Relaxed structures: IrGa2O6

In IrGa2O6, every Ir atom was replaced by Co or Rh. Each began in the structure of IrGa2O6, and the atoms and the lattice relaxed within its symmetry.

CoGa2O6 (Pnnm), spin-polarized, relaxed in PBEsol (VASP):
{"group": "Pnnm", "cell": {"a": 4.51, "b": 4.942, "c": 8.187}, "sites": [["Co", "2c", 0, 0.5, 0], ["Ga", "4e", 0, 0, 0.1928], ["O", "4g", 0.2038, 0.1873, 0], ["O", "8h", 0.2238, 0.6627, 0.16]]}

RhGa2O6 (Pnnm), relaxed in PBEsol (VASP):
{"group": "Pnnm", "cell": {"a": 4.468, "b": 5.088, "c": 8.384}, "sites": [["Ga", "4e", 0, 0, 0.1903], ["O", "4g", 0.2073, 0.169, 0], ["O", "8h", 0.2329, 0.668, 0.1627], ["Rh", "2c", 0, 0.5, 0]]}

CoGa2O6 (Pnnm), held on the lattice of IrGa2O6, spin-polarized, relaxed in r2SCAN (VASP):
{"group": "Pnnm", "cell": {"a": 4.501, "b": 5.165, "c": 8.357}, "sites": [["Co", "2c", 0, 0.5, 0], ["Ga", "4e", 0, 0, 0.1879], ["O", "4g", 0.1925, 0.1809, 0], ["O", "8h", 0.2212, 0.6542, 0.1617]]}

CoGa2O6 (Pnnm), held on the lattice of IrGa2O6, spin-polarized, relaxed in PBEsol (VASP):
{"group": "Pnnm", "cell": {"a": 4.502, "b": 5.16, "c": 8.359}, "sites": [["Co", "2c", 0, 0.5, 0], ["Ga", "4e", 0, 0, 0.1897], ["O", "4g", 0.1925, 0.1892, 0], ["O", "8h", 0.2219, 0.6577, 0.1615]]}
